Relaxed structures: VPtSe3Te

Biaxial strain was applied to VPtSe3Te in the (100) plane. Positive strain is tensile. Indices refer to the conventional cell of the ordered crystal (Cm). The atoms and the rest of the lattice relaxed, so that the only stress is the imposed one.

VPtSe3Te (Cm), spin-polarized, relaxed in rev-vdW-DF2 (VASP):
{"group": "Cm", "cell": {"a": 13.205, "b": 3.634, "c": 6.072, "beta": 115.51}, "sites": [["Pt", "2a", 0.0059, 0.5, 0.4674], ["Se", "2a", 0.1045, 0.5, 0.9365], ["Se", "2a", 0.1468, 0, 0.4589], ["Se", "2a", 0.3631, 0, 0.0239], ["Te", "2a", 0.3796, 0.5, 0.5539], ["V", "2a", 0, 0, 0.0594]]}

VPtSe3Te (Cm), +1% biaxial strain in the (100) plane, spin-polarized, relaxed in r2SCAN+D3(BJ) (VASP):
{"group": "Cm", "cell": {"a": 13.028, "b": 3.712, "c": 6.109, "beta": 115.26}, "sites": [["Pt", "2a", 0.0056, 0.5, 0.4723], ["Se", "2a", 0.1042, 0.5, 0.932], ["Se", "2a", 0.1427, 0, 0.4563], ["Se", "2a", 0.3653, 0, 0.0317], ["Te", "2a", 0.3823, 0.5, 0.5531], ["V", "2a", 0.4998, 0.5, 0.0545]]}

VPtSe3Te (Cm), +1% biaxial strain in the (100) plane, spin-polarized, relaxed in rev-vdW-DF2 (VASP):
{"group": "Cm", "cell": {"a": 13.059, "b": 3.671, "c": 6.132, "beta": 116.14}, "sites": [["Pt", "2a", 0.0061, 0.5, 0.4688], ["Se", "2a", 0.105, 0.5, 0.9371], ["Se", "2a", 0.1476, 0, 0.4597], ["Se", "2a", 0.3623, 0, 0.0241], ["Te", "2a", 0.3795, 0.5, 0.5525], ["V", "2a", 0.4995, 0.5, 0.0578]]}

VPtSe3Te (Cm), +2% biaxial strain in the (100) plane, spin-polarized, relaxed in r2SCAN+D3(BJ) (VASP):
{"group": "Cm", "cell": {"a": 12.906, "b": 3.749, "c": 6.17, "beta": 115.9}, "sites": [["Pt", "2a", 0.0057, 0.5, 0.4737], ["Se", "2a", 0.1047, 0.5, 0.9326], ["Se", "2a", 0.1433, 0, 0.4576], ["Se", "2a", 0.3649, 0, 0.0318], ["Te", "2a", 0.3817, 0.5, 0.5512], ["V", "2a", 0.4997, 0.5, 0.0532]]}

VPtSe3Te (Cm), +2% biaxial strain in the (100) plane, spin-polarized, relaxed in rev-vdW-DF2 (VASP):
{"group": "Cm", "cell": {"a": 12.934, "b": 3.707, "c": 6.193, "beta": 116.76}, "sites": [["Pt", "2a", 0.0063, 0.5, 0.4704], ["Se", "2a", 0.1055, 0.5, 0.9378], ["Se", "2a", 0.1482, 0, 0.4603], ["Se", "2a", 0.3617, 0, 0.0243], ["Te", "2a", 0.3793, 0.5, 0.5511], ["V", "2a", 0.499, 0.5, 0.0561]]}

VPtSe3Te (Cm), +3% biaxial strain in the (100) plane, spin-polarized, relaxed in r2SCAN+D3(BJ) (VASP):
{"group": "Cm", "cell": {"a": 12.783, "b": 3.786, "c": 6.23, "beta": 116.61}, "sites": [["Pt", "2a", 0.0058, 0.5, 0.4757], ["Se", "2a", 0.1054, 0.5, 0.9336], ["Se", "2a", 0.1436, 0, 0.4591], ["Se", "2a", 0.3647, 0, 0.032], ["Te", "2a", 0.3808, 0.5, 0.5488], ["V", "2a", 0.4997, 0.5, 0.0507]]}

VPtSe3Te (Cm), +3% biaxial strain in the (100) plane, spin-polarized, relaxed in rev-vdW-DF2 (VASP):
{"group": "Cm", "cell": {"a": 12.827, "b": 3.743, "c": 6.254, "beta": 117.4}, "sites": [["Pt", "2a", 0.0064, 0.5, 0.472], ["Se", "2a", 0.106, 0.5, 0.9385], ["Se", "2a", 0.1485, 0, 0.4612], ["Se", "2a", 0.3614, 0, 0.0245], ["Te", "2a", 0.379, 0.5, 0.5495], ["V", "2a", 0.4987, 0.5, 0.0543]]}

VPtSe3Te (Cm), +3% biaxial strain in the (100) plane, other dimensions held, spin-polarized, relaxed in r2SCAN+D3(BJ) (VASP):
{"group": "Cm", "cell": {"a": 13.22, "b": 3.786, "c": 6.23, "beta": 115.24}, "sites": [["Pt", "2a", 0.0048, 0.5, 0.4749], ["Se", "2a", 0.1019, 0.5, 0.9278], ["Se", "2a", 0.1375, 0, 0.4531], ["Se", "2a", 0.3699, 0, 0.0373], ["Te", "2a", 0.3853, 0.5, 0.5547], ["V", "2a", 0.0006, 0, 0.0522]]}

VPtSe3Te (Cm), +3% biaxial strain in the (100) plane, other dimensions held, spin-polarized, relaxed in rev-vdW-DF2 (VASP):
{"group": "Cm", "cell": {"a": 13.281, "b": 3.743, "c": 6.254, "beta": 116.18}, "sites": [["Pt", "2a", 0.0054, 0.5, 0.4715], ["Se", "2a", 0.1023, 0.5, 0.9334], ["Se", "2a", 0.1421, 0, 0.456], ["Se", "2a", 0.367, 0, 0.0289], ["Te", "2a", 0.3833, 0.5, 0.5545], ["V", "2a", 0.4999, 0.5, 0.0556]]}
